Relaxed structures from a DFT study of interstitial Ag in Si2ON2 (Cmc21)

They can include metastable forms and reference structures, such as a clean host or a free molecule. Learned potentials proposed many of the starting structures, and made any amorphous part.

A periodic cell (AgN32O16Si32, charge -4, net moment 1 μB), relaxed in DD-RSH-CAM:
81
Lattice="8.8846 -5.5009 0 -8.8846 -5.5009 0 0 -5.5009 -9.712" pbc="T T T"
Si -2.886 -12.918 -9.689
Si 2.869 -12.919 -9.692
Si -1.583 -10.231 -9.693
Si 1.567 -10.232 -9.694
Si -7.484 -10.116 -9.677
Si 7.481 -10.113 -9.663
Si -2.832 -7.43 -9.708
Si 2.815 -7.431 -9.71
O 4.471 -12.642 -9.553
O -0.008 -9.874 -9.641
O -4.489 -12.643 -9.546
N 2.551 -14.45 -8.978
N -2.567 -14.448 -8.976
N -7.004 -11.692 -8.97
N 6.985 -11.695 -8.967
N 2.437 -8.937 -8.951
N -1.982 -11.69 -8.943
N 1.965 -11.693 -8.945
N -2.455 -8.937 -8.949
Ag -0.007 -14.301 -7.846
Si -2.824 -9.102 -7.274
Si 2.808 -9.102 -7.276
Si -6.008 -9.029 -7.289
Si 5.993 -9.027 -7.289
Si -1.556 -6.288 -7.295
Si 1.538 -6.288 -7.296
Si -1.145 -11.885 -7.228
Si 1.129 -11.892 -7.231
O -4.422 -9.296 -7.069
O 4.406 -9.291 -7.069
O -0.009 -6.618 -6.937
N -2.423 -13.064 -6.526
N 2.414 -13.066 -6.528
N -6.804 -10.358 -6.488
N 6.785 -10.357 -6.484
N -1.922 -10.326 -6.525
N 1.907 -10.329 -6.53
N -2.452 -7.572 -6.53
N 2.435 -7.572 -6.533
O -0.005 -11.928 -5.885
Si -1.527 -10.218 -4.875
Si 1.509 -10.223 -4.88
Si -2.882 -7.472 -4.871
Si 2.867 -7.473 -4.874
Si -6.067 -7.425 -4.891
Si 6.054 -7.423 -4.889
Si -1.607 -4.71 -4.861
Si 1.592 -4.711 -4.862
O -4.466 -7.22 -4.679
O 4.452 -7.221 -4.683
O -0.007 -4.516 -4.702
O -0.007 -9.775 -4.487
N -2.046 -11.654 -4.052
N 2.03 -11.658 -4.056
N -2.477 -8.951 -4.093
N 2.462 -8.954 -4.098
N -6.485 -8.92 -4.087
N 6.473 -8.917 -4.085
N -2.026 -6.193 -4.079
N 2.011 -6.196 -4.081
Si -2.89 -9.102 -2.421
Si 2.877 -9.103 -2.428
Si -7.293 -6.284 -2.411
Si -1.601 -6.347 -2.421
Si 1.585 -6.348 -2.422
Si 7.28 -6.28 -2.407
Si -2.826 -3.566 -2.431
Si 2.814 -3.569 -2.432
O -0.007 -12.014 -2.26
O -4.491 -9.281 -2.275
O 4.478 -9.277 -2.278
O -0.008 -6.578 -2.272
N -2.481 -7.598 -1.659
N 2.463 -7.602 -1.662
N -2.005 -4.854 -1.664
N 1.989 -4.856 -1.666
N -2.15 -10.387 -1.605
N 2.143 -10.391 -1.611
N -6.499 -7.609 -1.65
N 6.484 -7.607 -1.648
O -0.003 -9.687 -0.733

A periodic cell (AgN32O16Si32, charge -5), relaxed in DD-RSH-CAM:
81
Lattice="8.8846 -5.5009 0 -8.8846 -5.5009 0 0 -5.5009 -9.712" pbc="T T T"
Si 2.774 -12.97 -9.684
Si 1.555 -10.247 -9.682
O -0.016 -9.834 -9.685
Si -2.896 -7.406 -9.694
Si 2.838 -7.44 -9.672
O -4.443 -12.706 -9.525
O 4.386 -12.701 -9.536
N -2.447 -14.452 -8.995
N 2.438 -14.486 -8.958
N -1.963 -11.679 -9.008
N 6.884 -11.679 -8.958
N -2.478 -8.937 -8.957
N -6.935 -11.7 -8.947
N 1.849 -11.741 -8.943
N 2.462 -8.973 -8.949
Ag 0.008 -14.253 -7.563
Si -1.202 -11.825 -7.382
Si -2.845 -9.111 -7.28
Si 2.847 -9.12 -7.276
Si -6.033 -9.044 -7.294
Si 6.053 -9.016 -7.325
Si -1.595 -6.316 -7.333
Si 1.578 -6.335 -7.312
Si 1.097 -11.882 -7.171
O -4.437 -9.337 -7.107
O 4.462 -9.266 -7.113
O -0.014 -6.555 -7.033
N 1.962 -10.344 -6.566
N 2.482 -13.072 -6.51
N -2.422 -13.015 -6.548
N -6.839 -10.374 -6.492
N -1.949 -10.331 -6.512
N 6.839 -10.348 -6.51
N -2.449 -7.593 -6.523
N 2.433 -7.606 -6.522
O 0.361 -11.76 -5.606
Si 1.35 -10.461 -4.961
Si -1.55 -10.211 -4.862
Si 2.824 -7.555 -4.852
Si -6.028 -7.452 -4.865
Si -2.866 -7.479 -4.867
Si 6.022 -7.417 -4.911
Si -1.591 -4.7 -4.87
Si 1.605 -4.734 -4.849
O 4.422 -7.254 -4.684
O -4.432 -7.24 -4.656
O 0.005 -4.511 -4.663
O -0.055 -9.735 -4.441
N -2.057 -11.668 -4.061
N -6.436 -8.965 -4.064
N -2.499 -8.958 -4.094
N 2.398 -9.023 -4.119
N 6.448 -8.918 -4.104
N -2.016 -6.188 -4.1
N 2.002 -6.226 -4.081
N 2.173 -11.678 -3.966
Si 2.788 -9.139 -2.464
Si -2.905 -3.558 -2.451
Si -2.843 -9.11 -2.421
Si 1.581 -6.361 -2.42
Si -7.274 -6.337 -2.392
Si -1.607 -6.323 -2.437
Si 7.302 -6.32 -2.42
Si 2.864 -3.601 -2.403
O 0.004 -12.131 -2.284
O 4.408 -9.336 -2.287
O -0.021 -6.507 -2.284
O -4.437 -9.355 -2.226
N -1.968 -10.355 -1.657
N -2.488 -7.583 -1.693
N 2.437 -7.625 -1.673
N 6.403 -7.589 -1.659
N -2.041 -4.829 -1.69
N 1.974 -10.381 -1.616
N -6.445 -7.635 -1.621
N 2.016 -4.88 -1.647
O 0.007 -8.965 -0.654
Si -1.186 -10.019 -0.055
Si 1.195 -10.041 -0.04
Si -2.849 -7.452 -0.006
Si -1.589 -4.687 -0.025

A periodic cell (AgN32O16Si32, charge -3), relaxed in r2SCAN:
81
Lattice="8.8846 -5.5009 0 -8.8846 -5.5009 0 0 -5.5009 -9.712" pbc="T T T"
Si -1.585 -10.291 -9.703
Si -2.815 -7.518 -9.7
O -0.012 -9.876 -9.64
O -0.022 -15.395 -9.524
O 4.493 -12.681 -9.503
O -4.446 -12.647 -9.513
N -2.518 -14.501 -8.971
N 2.471 -14.401 -8.987
N -1.918 -11.791 -8.952
N 6.964 -11.754 -8.959
N -6.92 -11.66 -8.977
N 2.09 -11.616 -8.986
N 2.414 -8.883 -8.953
N -2.463 -9.019 -8.937
Si -1.385 -12.091 -7.251
Si 1.664 -11.679 -7.325
O 0.109 -11.297 -7.336
Si -2.848 -9.192 -7.265
Si -6.045 -9.065 -7.294
Si 5.979 -9.13 -7.268
Si 2.898 -9.034 -7.297
Si -1.58 -6.361 -7.261
Si 1.607 -6.28 -7.282
O 4.414 -9.539 -7.24
O -4.46 -9.329 -7.093
O 0.026 -6.638 -7.08
N 2.474 -13.016 -6.569
N 6.003 -7.567 -6.559
N -2.072 -10.485 -6.501
N 6.813 -10.425 -6.49
N -6.896 -10.314 -6.535
N -2.431 -7.67 -6.53
N 2.539 -7.534 -6.534
Ag -0.171 -14.077 -6.388
N 2.14 -10.279 -6.446
Si -1.623 -10.268 -4.893
Si 1.573 -10.16 -4.859
Si -2.835 -7.457 -4.871
Si 5.899 -7.488 -4.871
Si -6.035 -7.433 -4.881
Si 2.803 -7.36 -4.836
Si -1.313 -4.63 -4.77
Si 1.166 -4.571 -4.784
O -0.029 -9.938 -4.66
O -4.437 -7.168 -4.654
O 4.361 -7.104 -4.433
N -2.005 -11.757 -4.099
N 1.979 -11.659 -4.099
N -2.489 -8.985 -4.11
N 6.353 -8.985 -4.112
N -6.491 -8.909 -4.132
N 2.412 -8.883 -4.085
N -1.898 -6.238 -4.12
N 1.811 -6.16 -4.143
O -0.069 -4.509 -3.548
Si -2.882 -9.119 -2.451
Si 1.5 -6.29 -2.461
Si 2.829 -3.576 -2.49
Si 2.842 -9.038 -2.441
Si -1.561 -6.363 -2.444
Si 7.284 -6.389 -2.447
Si -7.314 -6.316 -2.445
Si -2.875 -3.644 -2.447
O -4.473 -9.396 -2.257
O -0.005 -12.127 -2.214
O 4.408 -9.383 -2.201
O -0.015 -6.746 -2.054
N -2.002 -10.389 -1.675
N 1.937 -10.304 -1.687
N 6.434 -7.656 -1.658
N -6.404 -7.566 -1.692
N -2.5 -7.628 -1.692
N 2.489 -7.527 -1.699
N 1.995 -4.828 -1.682
N -2.074 -4.925 -1.634
Si -2.856 -7.48 -0.006
Si 2.904 -7.405 -0.039
Si -7.318 -4.658 -0.015
Si 1.577 -4.658 -0.04
Si 7.28 -4.732 -0.004
Si 2.856 -1.914 -0.022

A periodic cell (AgN32O16Si32, charge -2, atomic moments summing to 0.5 μB), relaxed in r2SCAN:
81
Lattice="8.8846 -5.5009 0 -8.8846 -5.5009 0 0 -5.5009 -9.712" pbc="T T T"
O 0.008 -15.352 -9.506
O -4.446 -12.616 -9.499
O 4.461 -12.616 -9.5
O 0.007 -9.884 -9.497
N -2.477 -14.414 -8.967
N 2.492 -14.414 -8.97
N -6.92 -11.668 -8.971
N -1.997 -11.659 -8.971
N 2.011 -11.658 -8.972
N 6.935 -11.668 -8.972
N -2.468 -8.912 -8.955
N 2.483 -8.913 -8.956
Si -1.619 -11.781 -7.32
Si 1.633 -11.782 -7.321
Si -6.048 -9.101 -7.278
Si 6.062 -9.103 -7.276
Si -2.877 -9.04 -7.289
Si 2.891 -9.041 -7.29
Si -1.559 -6.296 -7.281
Si 1.575 -6.296 -7.28
O 0.007 -11.984 -7.2
O -4.45 -9.366 -7.076
O 4.463 -9.368 -7.074
O 0.008 -6.718 -7.145
N -2.491 -13.049 -6.552
N 2.505 -13.047 -6.551
N -6.946 -10.324 -6.526
N -1.975 -10.297 -6.531
N 1.988 -10.299 -6.532
N 6.961 -10.325 -6.525
N -2.492 -7.549 -6.536
N 2.508 -7.55 -6.537
Ag 0.008 -13.593 -5.499
Si -1.585 -10.165 -4.863
Si 1.6 -10.165 -4.863
Si -6.019 -7.476 -4.851
Si 6.035 -7.476 -4.852
Si -2.846 -7.378 -4.856
Si 2.861 -7.378 -4.856
Si -1.172 -4.635 -4.786
Si 1.189 -4.635 -4.787
O 0.008 -9.88 -4.655
O -4.443 -7.126 -4.63
O 4.459 -7.126 -4.629
N -1.961 -11.676 -4.11
N 1.977 -11.675 -4.11
N -6.404 -8.975 -4.116
N 6.42 -8.974 -4.115
N -2.487 -8.92 -4.114
N 2.502 -8.92 -4.116
N -1.895 -6.187 -4.121
N 1.909 -6.189 -4.122
O 0.011 -4.64 -3.439
Si -1.494 -6.291 -2.464
Si 1.506 -6.29 -2.465
Si -2.849 -3.594 -2.465
Si 2.864 -3.594 -2.465
Si -2.861 -9.046 -2.442
Si 2.875 -9.045 -2.443
Si -7.294 -6.322 -2.44
Si 7.309 -6.322 -2.44
O 0.008 -12.104 -2.204
O -4.433 -9.366 -2.196
O 4.448 -9.365 -2.196
O 0.006 -6.792 -2.014
N -1.955 -10.312 -1.687
N 1.97 -10.312 -1.688
N -6.4 -7.578 -1.684
N 6.416 -7.578 -1.684
N -2.485 -7.545 -1.7
N 2.499 -7.544 -1.7
N -2.004 -4.842 -1.648
N 2.019 -4.842 -1.649
Si -2.869 -7.42 -0.039
Si 2.883 -7.419 -0.04
Si -7.297 -4.663 -0.015
Si -1.581 -4.666 -0.019
Si 1.595 -4.667 -0.02
Si 7.312 -4.663 -0.013
Si -2.846 -1.915 -0.018
Si 2.86 -1.915 -0.018
